Relaxed structures: BaAg2HfSe4

In BaAg2HfSe4, a fraction x of the Se atoms was replaced by S. Every composition used one cell of 8 atoms with 4 of these sites, and the atoms and the lattice relaxed.

BaAg2HfSe4 (I222), relaxed in AM05 (VASP):
{"group": "I222", "cell": {"a": 6.704, "b": 7.672, "c": 8.552}, "sites": [["Ag", "4i", 0, 0, 0.3366], ["Ba", "2b", 0, 0.5, 0.5], ["Hf", "2d", 0, 0.5, 0], ["Se", "8k", 0.1999, 0.3024, 0.8252]]}

BaAg2HfSe4 (I222), relaxed in r2SCAN-L (VASP):
{"group": "I222", "cell": {"a": 6.925, "b": 7.68, "c": 8.558}, "sites": [["Ag", "4i", 0, 0, 0.3317], ["Ba", "2b", 0, 0.5, 0.5], ["Hf", "2d", 0, 0.5, 0], ["Se", "8k", 0.1989, 0.3029, 0.8276]]}

BaAg2HfSe4 (I222), relaxed in rev-vdW-DF2 (CP2K):
{"group": "I222", "cell": {"a": 6.869, "b": 7.659, "c": 8.548}, "sites": [["Ag", "4i", 0, 0, 0.3326], ["Ba", "2b", 0, 0.5, 0.5], ["Hf", "2d", 0, 0.5, 0], ["Se", "8k", 0.198, 0.299, 0.8265]]}

BaAg2HfSe3S (P1), relaxed in AM05 (VASP):
8
Lattice="-3.1919 3.8059 4.1391 3.4546 -3.7954 4.3386 3.2108 3.8129 -4.1295" pbc="T T T"
S 1.227 2.284 -1.448
Ag 3.173 3.692 -1.429
Hf 0.039 3.708 0.042
Ba 3.205 0.101 0.149
Se 1.426 5.195 1.535
Se 1.964 1.421 3.04
Ag 0.594 0.441 5.364
Se 2.135 -1.553 5.9

BaAg2HfSe3S (P1), relaxed in r2SCAN (our DFT code):
8
Lattice="-3.3485 3.7592 4.2066 3.4439 -3.8182 4.333 3.3826 3.8477 -4.2597" pbc="T T T"
S 1.337 2.357 -1.499
Ag 3.348 3.779 -1.404
Ba 3.34 0.054 0.031
Se 1.405 5.257 1.436
Se 2.043 1.447 2.87
Hf 3.479 -0.079 4.278
Ag 0.243 0.141 5.699
Se 2.114 -1.589 5.772

BaAg2HfSe3S (P1), relaxed in rev-vdW-DF2 (CP2K):
8
Lattice="-3.292 3.801 4.158 3.5043 -3.8036 4.3252 3.2936 3.8054 -4.1597" pbc="T T T"
Ag 3.3 3.675 -1.523
S 1.251 2.289 -1.435
Hf 0.013 3.709 0.032
Ba 3.249 0.098 0.139
Se 1.416 5.2 1.539
Se 2.021 1.481 3.029
Ag 0.509 0.362 5.402
Se 2.159 -1.602 5.87

BaAg2HfSe2S2 (C2), relaxed in AM05 (VASP):
{"group": "C2", "cell": {"a": 9.896, "b": 8.425, "c": 6.582, "beta": 130.65}, "sites": [["Ag", "2a", 0, 0.3438, 0], ["Ag", "2a", 0, 0.6769, 0], ["Ba", "2b", 0, 0.9982, 0.5], ["Hf", "2b", 0, 0.4902, 0.5], ["S", "4c", 0.1877, 0.3243, 0.4848], ["Se", "4c", 0.2032, 0.6711, 0.8995]]}

BaAg2HfSe2S2 (C2), relaxed in r2SCAN (our DFT code):
{"group": "C2", "cell": {"a": 9.98, "b": 8.469, "c": 6.769, "beta": 131.23}, "sites": [["Ag", "2a", 0, 0.3406, 0], ["Ag", "2a", 0, 0.68, 0], ["Ba", "2b", 0, 0.9985, 0.5], ["Hf", "2b", 0, 0.4907, 0.5], ["S", "4c", 0.1875, 0.3268, 0.4853], ["Se", "4c", 0.2023, 0.6683, 0.8984]]}

BaAg2HfSe2S2 (C2), relaxed in r2SCAN-L (VASP):
{"group": "C2", "cell": {"a": 9.978, "b": 8.418, "c": 6.796, "beta": 131.39}, "sites": [["Ag", "2a", 0, 0.3416, 0], ["Ag", "2a", 0, 0.6862, 0], ["Ba", "2b", 0, 0.9976, 0.5], ["Hf", "2b", 0, 0.4895, 0.5], ["S", "4c", 0.1886, 0.3253, 0.4876], ["Se", "4c", 0.2039, 0.6672, 0.8988]]}

BaAg2HfSe2S2 (C2), relaxed in rev-vdW-DF2 (CP2K):
{"group": "C2", "cell": {"a": 9.894, "b": 8.416, "c": 6.742, "beta": 131.1}, "sites": [["Ag", "2a", 0, 0.3476, 0], ["Ag", "2a", 0, 0.6894, 0], ["Ba", "2b", 0, 0.9957, 0.5], ["Hf", "2b", 0, 0.4884, 0.5], ["S", "4c", 0.1916, 0.323, 0.4907], ["Se", "4c", 0.2083, 0.6664, 0.9018]]}

BaAg2HfSeS3 (P1), relaxed in AM05 (VASP):
8
Lattice="-3.2824 3.6868 4.212 3.1933 -3.6822 4.1385 3.3301 3.7245 -4.2087" pbc="T T T"
S 1.359 2.341 -1.452
Hf 0.063 3.77 -0.048
Ag 3.187 3.765 1.435
S 1.275 5.197 1.443
S 1.933 1.466 2.672
Ag 0.123 -0.144 2.85
Ba -0.08 3.66 4.169
Se 1.866 -1.454 5.533

BaAg2HfSeS3 (P1), relaxed in r2SCAN (our DFT code):
8
Lattice="-3.3328 3.664 4.1965 3.3083 -3.6935 4.2038 3.3931 3.7461 -4.2228" pbc="T T T"
S 1.377 2.33 -1.453
Hf 0.065 3.758 -0.053
S 1.341 5.171 1.409
Ag 3.331 3.771 1.468
S 2.015 1.443 2.747
Ag 0.08 -0.098 2.808
Ba -0.036 3.657 4.184
Se 1.981 -1.486 5.596

BaAg2HfSeS3 (P1), relaxed in rev-vdW-DF2 (CP2K):
8
Lattice="-3.3103 3.6463 4.1741 3.2836 -3.6653 4.1705 3.3834 3.7291 -4.1911" pbc="T T T"
S 1.363 2.301 -1.468
S 1.324 5.176 1.413
S 2.017 1.482 2.711
Ag 0.096 -0.102 2.821
Hf 3.357 0.08 4.111
Ba -0.054 3.638 4.147
Se 1.979 -1.517 5.538
Ag -0.052 0.045 5.704

BaAg2HfS4 (I222), relaxed in AM05 (VASP):
{"group": "I222", "cell": {"a": 6.457, "b": 7.311, "c": 8.287}, "sites": [["Ag", "4i", 0, 0, 0.3293], ["Ba", "2b", 0, 0.5, 0.5], ["Hf", "2d", 0, 0.5, 0], ["S", "8k", 0.1992, 0.3055, 0.8276]]}

BaAg2HfS4 (I222), relaxed in r2SCAN (our DFT code):
{"group": "I222", "cell": {"a": 6.637, "b": 7.321, "c": 8.328}, "sites": [["Ag", "4i", 0, 0, 0.3258], ["Ba", "2b", 0, 0.5, 0.5], ["Hf", "2d", 0, 0.5, 0], ["S", "8k", 0.1986, 0.3061, 0.8301]]}

BaAg2HfS4 (I222), relaxed in rev-vdW-DF2 (CP2K):
{"group": "I222", "cell": {"a": 6.6, "b": 7.291, "c": 8.274}, "sites": [["Ag", "4i", 0, 0, 0.3244], ["Ba", "2b", 0, 0.5, 0.5], ["Hf", "2d", 0, 0.5, 0], ["S", "8k", 0.1965, 0.302, 0.829]]}
